Sn2PbSiGe4 (Pm)

This crystal was modelled from SnSiGe2 (Pm; itself made from Ge by substitution) by replacing 50% of the Si by Pb in an ordered pattern.

How was it computed?
r2SCAN: meta-GGA DFT, gave the structure
PBEsol: plane-wave DFT, relaxed for itself
PET-MAD-S 1.6: machine-learned potential, relaxed for itself

Computing times, on virtual CPUs of a shared Intel Xeon (Granite Rapids) server
Method | k-points | One run
r2SCAN | 6×9×5 | 4.9 min on 2 CPUs
PBEsol | 6×9×5 | 3.7 min on 2 CPUs
r2SCAN+SOC | 6×9×5 | 11 min on 4 CPUs
PET-MAD-S 1.6 | n/a | under 1 s on 1 CPU
One run is the wall time to compute the 8-atom cell from scratch, at fixed geometry with those k-points, plus any analysis of its bands, orbitals and charges, which differs between methods.

The density of states is a broadened average over interpolated bands, and can be 20% or more from the value at the Fermi level itself.

Where are the atoms?
The crystal is monoclinic (Pm). Its primitive cell in JSON:
{"lattice_angstrom": [[7.0205, 0.0, -0.0025], [0.0, 4.2532, 0.0], [-0.0027, 0.0, 7.3658]], "species": ["Pb", "Si", "Ge", "Ge", "Ge", "Ge", "Sn", "Sn"], "fractional": [[0.4288, 0.0, 0.6611], [0.0479, 0.0, 0.6506], [0.5611, 0.5, 0.84], [0.941, 0.0, 0.3354], [0.5863, 0.0, 0.3287], [0.0577, 0.5, 0.1803], [0.9374, 0.5, 0.8303], [0.4398, 0.5, 0.1736]]}

What is known of its stability?
At 0 K, r2SCAN finds no imaginary vibration at the zone centre. In r2SCAN it is unstable against its elements.

What does the calculation predict?
Property | Method and value
Formation energy (eV/atom) | r2SCAN gives 0.150, PBEsol gives 0.157, PET-MAD-S 1.6 gives 0.145
Volume per atom (Å³) | r2SCAN gives 27.49, PBEsol gives 27.27, PET-MAD-S 1.6 gives 27.80
Bulk modulus (GPa) | PET-MAD-S 1.6 gives 53
Density of states within 0.4 eV of E_F (states/eV per atom) | r2SCAN gives 0.08, PBEsol gives 0.14

It has no band gap in r2SCAN.